Relaxed structures: SnSiC2

Films of SnSiC2 with (11-20) faces were cut to different thicknesses. Each has the bulk's composition, and bare surfaces. Indices refer to the conventional cell of the ordered crystal (P63mc). The in-plane lattice was held at the bulk's, and all atoms relaxed.

The (11-20) surface of SnSiC2 (P63mc), 5.0 Å film, relaxed in PBE (GPAW):
24
Lattice="11.0099 0 0 0 5.7959 0 0 0 16.3463" pbc="T T F"
C 10.81 2.829 6.346
C 5.305 2.967 6.346
Sn 6.191 1.019 6.375
Sn 0.686 4.777 6.375
Si 9.125 2.819 6.9
Si 3.62 2.977 6.9
C 8.193 1.309 7.358
C 2.689 4.487 7.358
Si 3.592 0.081 8.173
C 5.401 0.061 8.173
C 2.872 1.773 8.173
Sn 0.661 1.916 8.173
Sn 6.166 3.88 8.173
C 8.377 4.023 8.173
Si 9.097 5.715 8.173
C 10.906 5.735 8.173
C 8.193 1.309 8.989
C 2.689 4.487 8.989
Si 9.125 2.819 9.446
Si 3.62 2.977 9.446
Sn 6.191 1.019 9.971
C 10.81 2.829 10.001
C 5.305 2.967 10.001
Sn 0.686 4.777 9.971

The (11-20) surface of SnSiC2 (P63mc), 6.7 Å film, relaxed in PBE (GPAW):
32
Lattice="11.0099 0 0 0 5.7959 0 0 0 18.0194" pbc="T T F"
C 10.804 2.795 6.226
C 5.299 3.001 6.226
Sn 6.209 1.114 6.544
Sn 0.704 4.682 6.544
C 8.255 1.118 6.881
Si 9.11 2.719 6.856
Si 3.605 3.077 6.856
C 2.75 4.678 6.881
Sn 0.701 1.941 8.049
Sn 6.206 3.855 8.049
C 2.899 1.877 8.135
C 8.404 3.919 8.135
C 5.335 0.002 8.166
Si 8.962 0.006 8.183
Si 3.457 5.79 8.183
C 10.84 5.794 8.166
Si 3.457 2.892 9.836
Si 8.962 2.904 9.836
C 8.404 1.021 9.884
C 5.335 2.9 9.853
C 10.84 2.896 9.853
C 2.899 4.775 9.884
Sn 6.206 0.957 9.97
Sn 0.701 4.839 9.97
C 2.75 1.78 11.138
C 8.255 4.016 11.138
Si 3.605 0.179 11.163
Si 9.11 5.617 11.163
Sn 0.704 1.784 11.476
Sn 6.209 4.012 11.476
C 5.299 0.103 11.794
C 10.804 5.693 11.794

The (11-20) surface of SnSiC2 (P63mc), 8.4 Å film, relaxed in PBE (GPAW):
40
Lattice="11.0099 0 0 0 5.7959 0 0 0 19.6926" pbc="T T F"
C 10.778 2.808 6.199
C 5.273 2.988 6.199
Sn 6.207 1.104 6.478
Sn 0.702 4.692 6.478
C 8.232 1.135 6.894
Si 9.108 2.725 6.882
Si 3.603 3.071 6.882
C 2.727 4.661 6.894
Sn 0.686 1.961 8.044
Sn 6.191 3.834 8.044
C 10.837 0.013 8.101
C 5.332 5.783 8.101
Si 8.963 0.027 8.211
C 2.898 1.875 8.212
C 8.403 3.921 8.212
Si 3.458 5.769 8.211
Sn 6.223 0.938 9.846
C 8.445 0.959 9.846
Si 3.489 2.907 9.846
C 5.372 2.902 9.846
Si 8.994 2.889 9.846
C 10.877 2.893 9.846
C 2.94 4.837 9.846
Sn 0.718 4.858 9.846
Si 8.963 0.027 11.482
C 2.898 1.875 11.48
C 8.403 3.921 11.48
Si 3.458 5.769 11.482
C 10.837 0.013 11.591
Sn 0.686 1.961 11.648
Sn 6.191 3.834 11.648
C 5.332 5.783 11.591
C 8.232 1.135 12.798
Si 9.108 2.725 12.81
Si 3.603 3.071 12.81
C 2.727 4.661 12.798
Sn 6.207 1.104 13.215
Sn 0.702 4.692 13.215
C 10.778 2.808 13.493
C 5.273 2.988 13.493
